Monoclinic K2SnI6 from first principles

This crystal was modelled from K2SnCl6 (Fm-3m) by replacing Cl by I, then relaxing it anew from a structure of space group P21/c.

VASP relaxed the cell in r2SCAN, with PBE PAW potentials (K_sv, Sn_d, I), a 450 eV cutoff, Gaussian smearing of 0.02 eV. That geometry also served for the hybrid HSE03 (VASP). A copy was also relaxed with PBEsol (VASP).

Computing times, on virtual CPUs of a shared Intel Xeon server
Method | k-points | One run
r2SCAN (VASP) | 3×3×2 | not given
r2SCAN (GPAW) | 3×3×2 | 26 min on 8 CPUs
PBEsol (VASP) | 3×3×2 | not given
r2SCAN+D3(BJ) (VASP) | 3×3×2 | not given
HSE03 (VASP) | 2×2×1 | not given
One run is the wall time to compute the 18-atom cell from scratch, at fixed geometry with those k-points, plus any analysis of its bands, orbitals and charges, which differs between methods.

Spin-orbit coupling is left out of the properties listed below, though the crystal holds I. The formation energy's elemental references include the I2 molecule.

Band gap (eV): r2SCAN gives 1.17, HSE03 gives 1.49, PBEsol gives 0.86
Formation energy (eV/atom): r2SCAN gives −1.150, PBEsol gives −1.052
Volume per atom (Å³): r2SCAN gives 42.64, PBEsol gives 40.04
Harmonic-mean electron mass (m_e): r2SCAN gives 0.687

In r2SCAN the gap is nearly direct; the valence edge is mainly I p; the conduction edge is mainly I p and Sn s.

At 0 K, the machine-learned potential PET-OMat-S finds no imaginary vibration in a supercell of 72 atoms.

The crystal is monoclinic (P21/c). Its primitive cell in extended XYZ format, in Å:
18
Lattice="8.0439 0 0.0187 0 8.3694 0 -7.9534 0 11.3827" pbc="T T T"
I -1.44 5.94 10.979
I -2.269 1.604 10.881
I 2.536 6.614 5.288
I -2.446 1.755 6.113
I 1.708 2.58 5.19
I -1.618 5.789 6.211
I 0.753 0.05 8.6
I 2.359 6.765 0.52
I -0.663 8.32 2.802
I 1.531 2.43 0.422
I -4.639 4.234 8.493
I 4.73 4.135 2.908
K -0.132 3.509 8.527
K 0.222 4.861 2.875
K 3.845 0.676 2.836
K -3.754 7.694 8.566
Sn -3.977 4.185 5.691
Sn 0 0 0